Relaxed structures: La2GaTe

In La2GaTe, every Ga atom was replaced by Al, Sc, Fe or In. Each began in the structure of La2GaTe, and the atoms and the lattice relaxed within its symmetry.

La2AlTe (R-3m), relaxed in PBEsol:
{"group": "R-3m", "cell": {"a": 4.282, "c": 24.147}, "sites": [["Al", "3a", 0, 0, 0], ["La", "6c", 0, 0, 0.2503], ["Te", "3b", 0, 0, 0.5]]}

La2AlTe (R-3m), relaxed in HSE06:
{"group": "R-3m", "cell": {"a": 4.339, "c": 24.44}, "sites": [["Al", "3a", 0, 0, 0], ["La", "6c", 0, 0, 0.2508], ["Te", "3b", 0, 0, 0.5]]}

La2ScTe (R-3m), unstable to distortion according to a learned potential, relaxed in PBEsol:
{"group": "R-3m", "cell": {"a": 4.018, "c": 27.723}, "sites": [["La", "6c", 0, 0, 0.2446], ["Sc", "3a", 0, 0, 0], ["Te", "3b", 0, 0, 0.5]]}

La2ScTe (R-3m), unstable to distortion according to a learned potential, relaxed in HSE06:
{"group": "R-3m", "cell": {"a": 4.121, "c": 27.894}, "sites": [["La", "6c", 0, 0, 0.244], ["Sc", "3a", 0, 0, 0], ["Te", "3b", 0, 0, 0.5]]}

La2FeTe (R-3m), spin-polarized, unstable to distortion according to a learned potential, relaxed in PBEsol:
{"group": "R-3m", "cell": {"a": 4.138, "c": 22.888}, "sites": [["Fe", "3a", 0, 0, 0], ["La", "6c", 0, 0, 0.262], ["Te", "3b", 0, 0, 0.5]]}

La2FeTe (R-3m), spin-polarized, unstable to distortion according to a learned potential, relaxed in HSE06:
{"group": "R-3m", "cell": {"a": 4.271, "c": 24.519}, "sites": [["Fe", "3a", 0, 0, 0], ["La", "6c", 0, 0, 0.254], ["Te", "3b", 0, 0, 0.5]]}

La2InTe (R-3m), relaxed in HSE06:
{"group": "R-3m", "cell": {"a": 4.408, "c": 24.69}, "sites": [["In", "3a", 0, 0, 0], ["La", "6c", 0, 0, 0.2481], ["Te", "3b", 0, 0, 0.5]]}

La2FeTe (R-3m), held on the lattice of La2GaTe, spin-polarized, relaxed in r2SCAN:
{"group": "R-3m", "cell": {"a": 4.38, "c": 23.844}, "sites": [["Fe", "3a", 0, 0, 0], ["La", "6c", 0, 0, 0.2564], ["Te", "3b", 0, 0, 0.5]]}

La2FeTe (R-3m), held on the lattice of La2GaTe, spin-polarized, relaxed in PBEsol:
{"group": "R-3m", "cell": {"a": 4.299, "c": 23.473}, "sites": [["Fe", "3a", 0, 0, 0], ["La", "6c", 0, 0, 0.2608], ["Te", "3b", 0, 0, 0.5]]}

La2FeTe (R-3m), held on the lattice of La2GaTe, spin-polarized, relaxed in HSE06:
{"group": "R-3m", "cell": {"a": 4.349, "c": 23.903}, "sites": [["Fe", "3a", 0, 0, 0], ["La", "6c", 0, 0, 0.254], ["Te", "3b", 0, 0, 0.5]]}
